Orthorhombic CaZnCu4 from first principles

CaZnCu4 was modelled from CaZn5 (P6/mmm) by replacing 80% of the Zn by Cu in an ordered pattern.

How was it computed?
We optimised the atoms and lattice with plane-wave PBEsol in VASP, keeping the symmetry. For comparison we relaxed it with the machine-learned potential PET-MAD-S 1.6.

Computing times, on virtual CPUs of a shared server
Method | k-points | One run
PBEsol (VASP) | 8×8×9 | 3.1 min on 1 CPU
r2SCAN (VASP) | 8×8×9 | 3.3 min on 8 CPUs
PET-MAD-S 1.6 | n/a | under 1 s on 1 CPU
One run is the wall time to compute the 6-atom cell from scratch, at fixed geometry with those k-points, plus any analysis of its bands, orbitals and charges, which differs between methods.

The density of states is a broadened average over interpolated bands, and can be 20% or more from the value at the Fermi level itself.

Where are the atoms?
data_CaZnCu4
_symmetry_space_group_name_H-M 'Cmmm'
_symmetry_Int_Tables_number 65
_cell_length_a 5.052
_cell_length_b 8.793
_cell_length_c 4.043
_cell_angle_alpha 90
_cell_angle_beta 90
_cell_angle_gamma 90
loop_
_atom_site_label
_atom_site_fract_x
_atom_site_fract_y
_atom_site_fract_z
Ca1 0 0 0
Zn1 0 0.5 0.5
Cu1 0.25 0.25 0.5
Cu2 0 0.3307 0

What is known of its stability?
At 0 K, PET-MAD-S 1.6 finds no imaginary vibration in a supercell of 48 atoms. Its PBEsol energy of mixing from CaZn5 and CaCu5 in the P6/mmm structure is −21 meV/atom.

What does the calculation predict?
Method | Formation energy (eV/atom) | Volume per atom (Å³) | Bulk modulus (GPa) | Density of states within 0.4 eV of E_F (states/eV per atom)
PBEsol | −0.150 | 14.97 | n/a | 0.41
PET-MAD-S 1.6 | −0.177 | 15.12 | 89 | n/a

It has no band gap in PBEsol, and the states at the Fermi level are mainly Cu d and Cu p.